Relaxed structures: Ti3Ta4VC4

In Ti3Ta4VC4, one Ti atom in 12 (site 1 of 3) was replaced by Nb or Hf. All runs used one cell of 48 atoms, in which the atoms and the lattice relaxed.

Ti3Ta4VC4 (P3m1), relaxed in r2SCAN:
{"group": "P3m1", "cell": {"a": 3.061, "c": 19.494}, "sites": [["C", "1b", "1/3", "2/3", 0.001], ["C", "1b", "1/3", "2/3", 0.2554], ["C", "1b", "1/3", "2/3", 0.495], ["C", "1b", "1/3", "2/3", 0.7509], ["Ta", "1a", 0, 0, 0.43], ["Ta", "1a", 0, 0, 0.6864], ["Ta", "1c", "2/3", "1/3", 0.0663], ["Ta", "1c", "2/3", "1/3", 0.5601], ["Ti", "1a", 0, 0, 0.1924], ["Ti", "1a", 0, 0, 0.9406], ["Ti", "1c", "2/3", "1/3", 0.812], ["V", "1c", "2/3", "1/3", 0.3099]]}

Ti3Ta4VC4 (P3m1), relaxed in PBEsol:
{"group": "P3m1", "cell": {"a": 3.042, "c": 19.376}, "sites": [["C", "1a", 0, 0, 0.2483], ["C", "1a", 0, 0, 0.5051], ["C", "1a", 0, 0, 0.7451], ["C", "1a", 0, 0, 0.9993], ["Ta", "1b", "1/3", "2/3", 0.4399], ["Ta", "1b", "1/3", "2/3", 0.9339], ["Ta", "1c", "2/3", "1/3", 0.3131], ["Ta", "1c", "2/3", "1/3", 0.5701], ["Ti", "1b", "1/3", "2/3", 0.1876], ["Ti", "1c", "2/3", "1/3", 0.0596], ["Ti", "1c", "2/3", "1/3", 0.8074], ["V", "1b", "1/3", "2/3", 0.6906]]}

Ti3Ta4VC4 (P3m1), relaxed in HSE06:
{"group": "P3m1", "cell": {"a": 3.05, "c": 19.446}, "sites": [["C", "1b", "1/3", "2/3", 0.0005], ["C", "1b", "1/3", "2/3", 0.2559], ["C", "1b", "1/3", "2/3", 0.4946], ["C", "1b", "1/3", "2/3", 0.7514], ["Ta", "1a", 0, 0, 0.4298], ["Ta", "1a", 0, 0, 0.6866], ["Ta", "1c", "2/3", "1/3", 0.0664], ["Ta", "1c", "2/3", "1/3", 0.5598], ["Ti", "1a", 0, 0, 0.1925], ["Ti", "1a", 0, 0, 0.941], ["Ti", "1c", "2/3", "1/3", 0.8117], ["V", "1c", "2/3", "1/3", 0.3098]]}

Nb substituting for Ti (site 1 of 3) in Ti3Ta4VC4 (P3m1), 1 in 12, relaxed in r2SCAN:
{"group": "P3m1", "cell": {"a": 6.13, "c": 19.501}, "sites": [["C", "1c", "2/3", "1/3", 0.0003], ["C", "1c", "2/3", "1/3", 0.2557], ["C", "1c", "2/3", "1/3", 0.4952], ["C", "1c", "2/3", "1/3", 0.7509], ["C", "3d", 0.1665, 0.333, 0.0009], ["C", "3d", 0.1666, 0.3333, 0.7509], ["C", "3d", 0.1667, 0.3333, 0.4952], ["C", "3d", 0.1671, 0.3343, 0.2558], ["Nb", "1a", 0, 0, 0.1907], ["Ta", "1a", 0, 0, 0.4302], ["Ta", "1a", 0, 0, 0.6865], ["Ta", "1b", "1/3", "2/3", 0.0662], ["Ta", "1b", "1/3", "2/3", 0.5603], ["Ta", "3d", 0, 0.5, 0.6864], ["Ta", "3d", 0.3333, 0.1666, 0.5602], ["Ta", "3d", 0.3343, 0.1671, 0.0658], ["Ta", "3d", 0.5, 0, 0.4303], ["Ti", "1a", 0, 0, 0.9404], ["Ti", "1b", "1/3", "2/3", 0.8119], ["Ti", "3d", 0.0005, 0.5003, 0.9402], ["Ti", "3d", 0.3335, 0.1668, 0.8118], ["Ti", "3d", 0.5003, 0.0006, 0.1927], ["V", "1b", "1/3", "2/3", 0.3102], ["V", "3d", 0.3344, 0.1672, 0.3105]]}

Nb substituting for Ti (site 1 of 3) in Ti3Ta4VC4 (P3m1), 1 in 12, relaxed in PBEsol:
{"group": "P3m1", "cell": {"a": 6.091, "c": 19.384}, "sites": [["C", "1c", "2/3", "1/3", 0.0001], ["C", "1c", "2/3", "1/3", 0.2552], ["C", "1c", "2/3", "1/3", 0.4951], ["C", "1c", "2/3", "1/3", 0.7516], ["C", "3d", 0.1666, 0.3331, 0.0005], ["C", "3d", 0.1667, 0.3333, 0.7517], ["C", "3d", 0.1667, 0.3333, 0.4951], ["C", "3d", 0.1672, 0.3344, 0.2553], ["Nb", "1a", 0, 0, 0.1908], ["Ta", "1a", 0, 0, 0.43], ["Ta", "1a", 0, 0, 0.687], ["Ta", "1b", "1/3", "2/3", 0.0659], ["Ta", "1b", "1/3", "2/3", 0.5602], ["Ta", "3d", 0, 0.5, 0.6869], ["Ta", "3d", 0.3333, 0.1666, 0.5601], ["Ta", "3d", 0.334, 0.167, 0.0656], ["Ta", "3d", 0.5, 0, 0.4302], ["Ti", "1a", 0, 0, 0.9402], ["Ti", "1b", "1/3", "2/3", 0.8123], ["Ti", "3d", 0.0004, 0.5002, 0.9401], ["Ti", "3d", 0.3334, 0.1667, 0.8122], ["Ti", "3d", 0.5005, 0.0011, 0.1929], ["V", "1b", "1/3", "2/3", 0.3097], ["V", "3d", 0.3343, 0.1672, 0.31]]}

Nb substituting for Ti (site 1 of 3) in Ti3Ta4VC4 (P3m1), 1 in 12, relaxed in HSE06:
{"group": "P3m1", "cell": {"a": 6.107, "c": 19.452}, "sites": [["C", "1c", "2/3", "1/3", 0.2562], ["C", "1c", "2/3", "1/3", 0.4948], ["C", "1c", "2/3", "1/3", 0.7514], ["C", "1c", "2/3", "1/3", 0.9998], ["C", "3d", 0.1665, 0.333, 0.0006], ["C", "3d", 0.1666, 0.3333, 0.4949], ["C", "3d", 0.1666, 0.3333, 0.7514], ["C", "3d", 0.1673, 0.3345, 0.2562], ["Nb", "1a", 0, 0, 0.1911], ["Ta", "1a", 0, 0, 0.4299], ["Ta", "1a", 0, 0, 0.6867], ["Ta", "1b", "1/3", "2/3", 0.0666], ["Ta", "1b", "1/3", "2/3", 0.5599], ["Ta", "3d", 0.0001, 0.5, 0.6866], ["Ta", "3d", 0.3333, 0.1667, 0.5599], ["Ta", "3d", 0.3347, 0.1674, 0.0657], ["Ta", "3d", 0.5, 0, 0.4301], ["Ti", "1a", 0, 0, 0.9409], ["Ti", "1b", "1/3", "2/3", 0.8116], ["Ti", "3d", 0.0006, 0.5003, 0.9406], ["Ti", "3d", 0.0007, 0.5003, 0.1926], ["Ti", "3d", 0.3337, 0.1669, 0.8115], ["V", "1b", "1/3", "2/3", 0.3101], ["V", "3d", 0.3344, 0.1672, 0.3103]]}

Hf substituting for Ti (site 1 of 3) in Ti3Ta4VC4 (P3m1), 1 in 12, relaxed in r2SCAN:
{"group": "P3m1", "cell": {"a": 6.135, "c": 19.558}, "sites": [["C", "1c", "2/3", "1/3", 0.2567], ["C", "1c", "2/3", "1/3", 0.4957], ["C", "1c", "2/3", "1/3", 0.7505], ["C", "1c", "2/3", "1/3", 0.9987], ["C", "3d", 0.1666, 0.3333, 0.4957], ["C", "3d", 0.1667, 0.3333, 0.7505], ["C", "3d", 0.1668, 0.3336, 0.9999], ["C", "3d", 0.169, 0.338, 0.2575], ["Hf", "1a", 0, 0, 0.1881], ["Ta", "1a", 0, 0, 0.431], ["Ta", "1a", 0, 0, 0.6862], ["Ta", "1b", "1/3", "2/3", 0.0672], ["Ta", "1b", "1/3", "2/3", 0.5605], ["Ta", "3d", 0, 0.5, 0.6863], ["Ta", "3d", 0.3333, 0.1667, 0.5605], ["Ta", "3d", 0.3363, 0.1681, 0.0638], ["Ta", "3d", 0.5, 0, 0.431], ["Ti", "1a", 0, 0, 0.9394], ["Ti", "1b", "1/3", "2/3", 0.8114], ["Ti", "3d", 0.0024, 0.5012, 0.9396], ["Ti", "3d", 0.3329, 0.1665, 0.8112], ["Ti", "3d", 0.501, 0.0021, 0.1938], ["V", "1b", "1/3", "2/3", 0.3115], ["V", "3d", 0.3338, 0.1669, 0.3114]]}

Hf substituting for Ti (site 1 of 3) in Ti3Ta4VC4 (P3m1), 1 in 12, relaxed in PBEsol:
{"group": "P3m1", "cell": {"a": 6.097, "c": 19.444}, "sites": [["C", "1c", "2/3", "1/3", 0.2562], ["C", "1c", "2/3", "1/3", 0.4956], ["C", "1c", "2/3", "1/3", 0.7513], ["C", "1c", "2/3", "1/3", 0.9983], ["C", "3d", 0.1666, 0.3333, 0.4956], ["C", "3d", 0.1667, 0.3333, 0.7512], ["C", "3d", 0.1669, 0.3337, 0.9996], ["C", "3d", 0.169, 0.3379, 0.257], ["Hf", "1a", 0, 0, 0.188], ["Ta", "1a", 0, 0, 0.4308], ["Ta", "1a", 0, 0, 0.6868], ["Ta", "1b", "1/3", "2/3", 0.0666], ["Ta", "1b", "1/3", "2/3", 0.5605], ["Ta", "3d", 0, 0.5, 0.6868], ["Ta", "3d", 0.3333, 0.1667, 0.5604], ["Ta", "3d", 0.3361, 0.1681, 0.0636], ["Ta", "3d", 0.5, 0, 0.4309], ["Ti", "1a", 0, 0, 0.9393], ["Ti", "1b", "1/3", "2/3", 0.8117], ["Ti", "3d", 0.002, 0.501, 0.9394], ["Ti", "3d", 0.3331, 0.1666, 0.8116], ["Ti", "3d", 0.501, 0.002, 0.1942], ["V", "1b", "1/3", "2/3", 0.3112], ["V", "3d", 0.3338, 0.1669, 0.3109]]}

Hf substituting for Ti (site 1 of 3) in Ti3Ta4VC4 (P3m1), 1 in 12, relaxed in HSE06:
{"group": "P3m1", "cell": {"a": 6.113, "c": 19.515}, "sites": [["C", "1c", "2/3", "1/3", 0.2575], ["C", "1c", "2/3", "1/3", 0.4954], ["C", "1c", "2/3", "1/3", 0.751], ["C", "1c", "2/3", "1/3", 0.9977], ["C", "3d", 0.1666, 0.3332, 0.4954], ["C", "3d", 0.1667, 0.3333, 0.7509], ["C", "3d", 0.1668, 0.3337, 0.9995], ["C", "3d", 0.1694, 0.3387, 0.258], ["Hf", "1a", 0, 0, 0.1875], ["Ta", "1a", 0, 0, 0.4308], ["Ta", "1a", 0, 0, 0.6863], ["Ta", "1b", "1/3", "2/3", 0.0684], ["Ta", "1b", "1/3", "2/3", 0.5602], ["Ta", "3d", 0.0001, 0.5, 0.6865], ["Ta", "3d", 0.3334, 0.1667, 0.5602], ["Ta", "3d", 0.3376, 0.1688, 0.0634], ["Ta", "3d", 0.5, 0.0001, 0.4309], ["Ti", "1a", 0, 0, 0.9398], ["Ti", "1b", "1/3", "2/3", 0.8112], ["Ti", "3d", 0.0038, 0.5019, 0.94], ["Ti", "3d", 0.3324, 0.1662, 0.8107], ["Ti", "3d", 0.5012, 0.0024, 0.1943], ["V", "1b", "1/3", "2/3", 0.3116], ["V", "3d", 0.333, 0.1665, 0.3112]]}
